Computed properties of Zn3Sc2O6 (R3m)

This crystal was modelled from Zn3In2O6 (R3m) by replacing In by Sc.

Method
VASP relaxed the cell in PBEsol, with PBE PAW potentials (O, Sc_sv, Zn), a 520 eV cutoff, Gaussian smearing of 0.02 eV. That geometry also served for r2SCAN (VASP). A copy was also relaxed with the machine-learned potential SevenNet-l3i5.

Computing times, on virtual CPUs of a shared server
Method | k-points | One run
PBEsol (VASP) | 8×8×8 | 3.3 min on 2 CPUs
r2SCAN (VASP) | 8×8×8 | 7.3 min on 8 CPUs
SevenNet-l3i5 | n/a | 1 s on 1 CPU
One run is the wall time to compute the 11-atom cell from scratch, at fixed geometry with those k-points, plus any analysis of its bands, orbitals and charges, which differs between methods.

Structure
The crystal is trigonal, R3m (No. 160, hexagonal axes), with a = 3.327 Å, c = 41.749 Å. Its sites are O 3a (0, 0, 0.0857), 3a (0, 0, 0.9161), 3a (0, 0, 0.8035), 3a (0, 0, 0.1877), 3a (0, 0, 0.6906), 3a (0, 0, 0.3103); Zn 3a (0, 0, 0.7372), 3a (0, 0, 0.2633), 3a (0, 0, 0.8689); Sc 3a (0, 0, 0.0002), 3a (0, 0, 0.1364). Zn has 4 O at 1.94 to 2.02 Å.

Stability
At 0 K, SevenNet-l3i5 finds no imaginary vibration in a supercell of 44 atoms.

Properties
Band gap (eV): PBEsol gives 1.95, r2SCAN gives 2.51
Formation energy (eV/atom): PBEsol gives −2.392, SevenNet-l3i5 gives −2.326
Volume per atom (Å³): PBEsol gives 12.12, SevenNet-l3i5 gives 12.59
Bulk modulus (GPa): SevenNet-l3i5 gives 141
Harmonic-mean electron mass (m_e): PBEsol gives 0.316
Harmonic-mean hole mass (m_e): PBEsol gives 1.01

In PBEsol the gap is direct; the valence edge is mainly O p and Zn d; the conduction edge is mainly Zn s and O s.